Relaxed structures: TiVSiGe

Biaxial strain was applied to TiVSiGe in the (001) plane. Positive strain is tensile. Indices refer to the conventional cell of the ordered crystal (Pmm2). The atoms and the rest of the lattice relaxed, so that the only stress is the imposed one.

TiVSiGe (Pmm2), relaxed in PBE (VASP):
{"group": "Pmm2", "cell": {"a": 3.238, "b": 7.872, "c": 4.642}, "sites": [["Ge", "2g", 0, 0.243, 0.6004], ["Si", "2h", 0.5, 0.2585, 0.1046], ["Ti", "1a", 0, 0, 0.0082], ["Ti", "1d", 0.5, 0.5, 0.5057], ["V", "1b", 0, 0.5, 0.9987], ["V", "1c", 0.5, 0, 0.4834]]}

TiVSiGe (Pmm2), +1.2% biaxial strain in the (001) plane, relaxed in PBE (VASP):
{"group": "Pmm2", "cell": {"a": 3.277, "b": 7.966, "c": 4.583}, "sites": [["Ge", "2g", 0, 0.2436, 0.5965], ["Si", "2h", 0.5, 0.2578, 0.1015], ["Ti", "1a", 0, 0, 0.0101], ["Ti", "1d", 0.5, 0.5, 0.5092], ["V", "1b", 0, 0.5, 0.0029], ["V", "1c", 0.5, 0, 0.4879]]}

TiVSiGe (Pmm2), +2.4% biaxial strain in the (001) plane, relaxed in PBE (VASP):
{"group": "Pmm2", "cell": {"a": 3.316, "b": 8.06, "c": 4.53}, "sites": [["Ge", "2g", 0, 0.2442, 0.5933], ["Si", "2h", 0.5, 0.2571, 0.0989], ["Ti", "1a", 0, 0, 0.0117], ["Ti", "1d", 0.5, 0.5, 0.5119], ["V", "1b", 0, 0.5, 0.0064], ["V", "1c", 0.5, 0, 0.4916]]}

TiVSiGe (Pmm2), +3.6% biaxial strain in the (001) plane, relaxed in PBE (VASP) (doubtful):
{"group": "Pmm2", "cell": {"a": 3.355, "b": 8.155, "c": 4.469}, "sites": [["Ge", "2g", 0, 0.2449, 0.59], ["Si", "2h", 0.5, 0.2563, 0.096], ["Ti", "1a", 0, 0, 0.0134], ["Ti", "1d", 0.5, 0.5, 0.515], ["V", "1b", 0, 0.5, 0.0104], ["V", "1c", 0.5, 0, 0.495]]}

TiVSiGe (Pmm2), +3.6% biaxial strain in the (001) plane, other dimensions held, relaxed in PBE (VASP):
{"group": "Pmm2", "cell": {"a": 3.355, "b": 8.155, "c": 4.642}, "sites": [["Ge", "2g", 0, 0.2434, 0.5984], ["Si", "2h", 0.5, 0.2581, 0.1051], ["Ti", "1a", 0, 0, 0.0081], ["Ti", "1d", 0.5, 0.5, 0.507], ["V", "1b", 0, 0.5, 0.001], ["V", "1c", 0.5, 0, 0.4829]]}
